Relaxed structures: Zr3Pt4Si4

In Zr3Pt4Si4, one Si atom in 12 (next to 6 Pt and 3 Zr) was replaced by Al, Ga or Bi. All runs used one cell of 33 atoms, in which the atoms and the lattice relaxed.

Zr3Pt4Si4 (C2/m), relaxed in r2SCAN:
{"group": "C2/m", "cell": {"a": 7.902, "b": 13.056, "c": 4.025, "beta": 120.62}, "sites": [["Pt", "8j", 0.2056, 0.1726, 0.7056], ["Si", "4g", 0, 0.2135, 0], ["Si", "4i", 0.185, 0.5, 0.1849], ["Zr", "2a", 0, 0, 0], ["Zr", "4h", 0, 0.3795, 0.5]]}

Zr3Pt4Si4 (started in C2/m), relaxed in PBEsol (doubtful: it relaxed to a cell whose proportions differ from the given one's by over 8%):
{"group": "Immm", "cell": {"a": 4.0, "b": 6.762, "c": 13.007}, "sites": [["Pt", "8l", 0, 0.295, 0.3273], ["Si", "4h", 0, 0.1856, 0.5], ["Si", "4i", 0, 0, 0.214], ["Zr", "2a", 0, 0, 0], ["Zr", "4j", 0, 0.5, 0.1199]]}

Al substituting for Si (next to 6 Pt and 3 Zr) in Zr3Pt4Si4 (C2/m), 1 in 12, relaxed in r2SCAN:
33
Lattice="2.0137 3.406 -6.5392 -2.0137 -3.406 -6.5392 -8.0541 6.8117 0" pbc="T T T"
Zr -0.004 0.003 -13.075
Zr -4.024 3.442 -11.501
Pt -2.016 1.402 -10.824
Pt -6.07 5.404 -10.816
Si -0.004 0.007 -10.28
Si -6.041 3.406 -9.353
Si -2.012 3.41 -9.334
Pt -4.009 1.987 -8.804
Pt -0.012 2.007 -8.793
Pt -8.072 4.825 -8.804
Pt -4.021 4.777 -8.773
Zr -2.014 0 -8.108
Zr -6.043 6.808 -8.107
Zr -6.041 3.406 -6.63
Si -4.028 -1.26 -6.537
Si -4.022 1.278 -6.538
Si 0.001 1.26 -6.537
Zr -2.01 3.403 -6.536
Si -8.059 5.534 -6.538
Si -4.021 5.547 -6.536
Si -4.033 8.076 -6.536
Zr -2.014 0 -4.967
Zr -6.044 6.776 -4.962
Pt -4.001 1.995 -4.27
Pt 0.003 2.004 -4.285
Pt -8.081 4.816 -4.27
Pt -3.998 4.814 -4.277
Al -6.041 3.406 -3.75
Si -2.01 3.399 -3.741
Si -0.002 -0.004 -2.795
Pt -2.001 1.399 -2.254
Pt -6.047 5.441 -2.234
Zr -4.025 3.409 -1.568

Al substituting for Si (next to 6 Pt and 3 Zr) in Zr3Pt4Si4 (C2/m), 1 in 12, relaxed in PBEsol (doubtful: it relaxed to a cell whose proportions differ from the given one's by over 8%):
33
Lattice="2.0013 3.3865 -6.5133 -2.0013 -3.3865 -6.5133 -8.0054 6.7731 0" pbc="T T T"
Zr -0.004 0.003 -13.024
Zr -3.999 3.421 -11.464
Pt -2.005 1.39 -10.777
Pt -6.036 5.378 -10.772
Si -0.005 0.008 -10.232
Si -6.004 3.387 -9.325
Si -2 3.39 -9.302
Pt -3.987 1.98 -8.772
Pt -0.013 2 -8.76
Pt -8.021 4.793 -8.772
Pt -4 4.745 -8.744
Zr -2.001 0 -8.067
Zr -6.005 6.771 -8.067
Zr -6.004 3.387 -6.6
Si -4.004 -1.255 -6.511
Si -3.999 1.274 -6.512
Si 0.001 1.255 -6.511
Zr -1.998 3.383 -6.51
Si -8.009 5.499 -6.512
Si -3.998 5.512 -6.511
Si -4.008 8.034 -6.511
Zr -2.001 0 -4.954
Zr -6.008 6.739 -4.951
Pt 0.004 1.997 -4.263
Pt -3.97 4.782 -4.259
Pt -3.975 1.987 -4.249
Pt -8.033 4.786 -4.249
Al -6.004 3.387 -3.735
Si -1.996 3.378 -3.719
Si -8.006 6.769 -2.788
Pt -1.989 1.387 -2.247
Pt -6.007 5.414 -2.231
Zr -4.002 3.389 -1.553

Ga substituting for Si (next to 6 Pt and 3 Zr) in Zr3Pt4Si4 (C2/m), 1 in 12, relaxed in r2SCAN:
33
Lattice="2.0136 3.4102 -6.5369 -2.0136 -3.4102 -6.5369 -8.0539 6.8201 0" pbc="T T T"
Zr -4.024 3.432 -11.497
Pt -2.015 1.402 -10.821
Pt -6.086 5.402 -10.817
Si -0.006 0.009 -10.276
Si -6.041 3.41 -9.348
Si -2.012 3.411 -9.332
Pt -4.011 1.981 -8.799
Pt -0.012 2.01 -8.789
Pt -8.07 4.839 -8.799
Pt -4.023 4.76 -8.755
Zr -2.014 0 -8.105
Zr -6.035 6.817 -8.111
Zr -6.041 3.41 -6.611
Zr -2.018 -3.404 -6.537
Si -4.031 -1.263 -6.537
Si -4.027 1.272 -6.537
Si 0.004 1.263 -6.537
Zr -2.009 3.404 -6.537
Si -8.054 5.548 -6.537
Si -4.023 5.557 -6.533
Si -4.031 8.083 -6.533
Zr -2.014 0 -4.966
Zr -6.043 6.798 -4.96
Pt -3.984 1.987 -4.273
Pt 0.002 2.008 -4.284
Pt -8.097 4.833 -4.273
Pt -3.982 4.829 -4.28
Ga -6.041 3.41 -3.753
Si -2.008 3.401 -3.739
Si -0.001 -0.001 -2.795
Pt -2.001 1.4 -2.252
Pt -6.044 5.47 -2.218
Zr -4.032 3.413 -1.574

Ga substituting for Si (next to 6 Pt and 3 Zr) in Zr3Pt4Si4 (C2/m), 1 in 12, relaxed in PBEsol (doubtful: it relaxed to a cell whose proportions differ from the given one's by over 8%):
33
Lattice="2.001 3.3916 -6.5108 -2.001 -3.3916 -6.5108 -8.0041 6.7834 0" pbc="T T T"
Zr -3.999 3.414 -11.46
Pt -2.004 1.391 -10.774
Pt -6.049 5.377 -10.772
Si -0.006 0.01 -10.228
Si -6.003 3.392 -9.319
Si -2.001 3.393 -9.301
Pt -3.989 1.976 -8.766
Pt -0.012 2.004 -8.757
Pt -8.017 4.807 -8.766
Pt -4.001 4.732 -8.725
Zr -2.001 0 -8.065
Zr -5.997 6.782 -8.07
Zr -6.003 3.392 -6.576
Si -4.006 -1.259 -6.511
Si -4.002 1.268 -6.511
Si 0.004 1.259 -6.511
Zr -1.997 3.388 -6.512
Si -8.004 5.515 -6.511
Si -3.998 5.523 -6.508
Si -4.006 8.044 -6.508
Zr -2.001 0 -4.955
Zr -6.006 6.761 -4.949
Pt -3.96 1.981 -4.254
Pt 0.003 2.001 -4.263
Pt -8.046 4.802 -4.254
Pt -3.956 4.798 -4.261
Ga -6.003 3.392 -3.732
Si -1.995 3.382 -3.717
Si 0 -0.001 -2.79
Pt -1.989 1.388 -2.246
Pt -6.004 5.443 -2.215
Zr -4.008 3.393 -1.56
Zr -0.004 0.003 -0.001

Bi substituting for Si (next to 6 Pt and 3 Zr) in Zr3Pt4Si4 (C2/m), 1 in 12, relaxed in r2SCAN:
33
Lattice="2.0374 3.4153 -6.6312 -2.0374 -3.4153 -6.6312 -8.1491 6.8304 0" pbc="T T T"
Zr -4.019 3.454 -11.654
Pt -2.047 1.414 -10.976
Pt -6.347 5.374 -11.044
Si -0.071 0.027 -10.379
Si -6.112 3.415 -9.558
Si -2.035 3.461 -9.474
Pt -4.055 1.95 -8.914
Pt -0.037 2.022 -8.881
Pt -8.169 4.88 -8.914
Pt -4.107 4.649 -8.708
Zr -2.037 0 -8.221
Zr -6.136 6.837 -8.193
Zr -6.112 3.415 -6.791
Si -4.058 1.254 -6.664
Zr -1.957 3.419 -6.665
Zr 1.957 3.412 -6.665
Si -8.166 5.576 -6.664
Si -4.068 -1.265 -6.623
Si -0.007 1.264 -6.623
Si -4.068 5.614 -6.606
Si -4.081 8.047 -6.606
Zr -2.037 0 -5.045
Zr -6.167 6.792 -5.023
Pt -3.848 1.985 -4.431
Pt -8.375 4.845 -4.431
Pt -3.839 4.871 -4.413
Pt 0.01 2.001 -4.345
Bi -6.112 3.415 -3.836
Si -1.966 3.388 -3.748
Si -8.151 6.785 -2.843
Pt -2 1.393 -2.249
Pt -6.079 5.596 -2.077
Zr -4.051 3.409 -1.562

Bi substituting for Si (next to 6 Pt and 3 Zr) in Zr3Pt4Si4 (C2/m), 1 in 12, relaxed in PBEsol (doubtful: it relaxed to a cell whose proportions differ from the given one's by over 8%):
33
Lattice="2.0247 3.3977 -6.5964 -2.0247 -3.3977 -6.5964 -8.0984 6.7952 0" pbc="T T T"
Zr -3.998 3.444 -11.599
Pt -6.306 5.352 -10.979
Pt -2.036 1.405 -10.914
Si -0.073 0.027 -10.32
Si -6.074 3.398 -9.507
Si -2.023 3.445 -9.429
Pt -4.025 1.949 -8.872
Pt -8.122 4.846 -8.872
Pt -0.04 2.017 -8.839
Pt -4.079 4.63 -8.678
Zr -2.025 0 -8.169
Zr -6.096 6.802 -8.147
Zr -6.074 3.398 -6.752
Si -4.044 -1.26 -6.588
Si -4.035 1.252 -6.628
Si -0.005 1.259 -6.588
Zr -1.95 3.402 -6.623
Zr 1.95 3.394 -6.623
Si -8.113 5.543 -6.628
Si -4.043 5.582 -6.573
Si -4.055 8.008 -6.573
Zr -2.025 0 -5.027
Zr -6.125 6.749 -5.003
Pt -3.827 1.98 -4.4
Pt -8.32 4.815 -4.4
Pt -3.817 4.841 -4.383
Pt 0.011 1.992 -4.317
Bi -6.074 3.398 -3.817
Si -1.951 3.37 -3.723
Si -8.1 6.748 -2.833
Pt -1.984 1.38 -2.242
Pt -6.044 5.563 -2.081
Zr -4.027 3.391 -1.551
